HfTiCN (P2/m)

HfTiCN was modelled from VTiCN (P2/m; itself made from TiN by substitution) by replacing V by Hf.

How was it computed?
We optimised the atoms and lattice with plane-wave PBEsol in our DFT code, keeping the symmetry. For comparison we relaxed it with the machine-learned potential PET-OMat-S.

Computing times, on virtual CPUs of a shared Intel Xeon server
Method | k-points | One run
PBEsol (our DFT code) | 8×13×8 | 2.6 min on 1 CPU
r2SCAN (our DFT code) | 8×13×8 | 3.2 min on 1 CPU
TM (VASP) | 8×13×8 | not given
HSE06 (our DFT code) | 7×11×7 | 1.7 min on 6 CPUs
HISS (our DFT code) | 7×11×7 | 1.8 min on 6 CPUs
PET-OMat-S | n/a | under 1 s on 1 CPU
One run is the wall time to compute the 8-atom cell from scratch, at fixed geometry with those k-points, plus any analysis of its bands, orbitals and charges, which differs between methods.

The formation energy's elemental references include diamond-cubic C. The resistivity is only the part that phonons cause in a perfect, ordered crystal, by the Boltzmann equation with harmonic phonons and no thermal expansion. In tests, half of 74 compounds measured 1.1 to 2 times r2SCAN's value, or 1.2 to 2.1 times PBEsol's, in part from their defects. A quarter measured more, carbides often several times as much, and a few about a third less than was computed. Spin-orbit coupling is left out, and can matter with Hf: in tests with Ta, W, Re, Ir and Pt, leaving it out put the resistivity 4 to 36% low. The mean over directions is the inverse of the mean conductivity, and is near a polycrystal's value.

What does the calculation predict?
Property | Method and value
Formation energy (eV/atom) | PBEsol gives −1.443, PET-OMat-S gives −1.387
Volume per atom (Å³) | PBEsol gives 10.73, PET-OMat-S gives 11.03
Resistivity from phonons at 300 K (mean over directions), in μΩ cm | PBEsol gives 16.7
Bulk modulus (GPa) | PBEsol gives 269, PET-OMat-S gives 248

It has no band gap in PBEsol, and the states at the Fermi level are mainly Ti d and Hf d. It has none in HSE06 or HISS either.

What is known of its stability?
At 0 K, PBEsol finds no imaginary vibration in a supercell of 128 atoms.

Where are the atoms?
The crystal is monoclinic (P2/m). Its primitive cell in POSCAR format:
HfTiCN
1.0
5.4133 0 0.0021
0 3.1252 0
-1.8024 0 5.0737
C N Ti Hf
2 2 2 2
Direct
0.2454 0.5 0.236
0.7546 0.5 0.764
0.2527 0 0.7592
0.7473 0 0.2408
0 0 0
0.5 0.5 0
0 0.5 0.5
0.5 0 0.5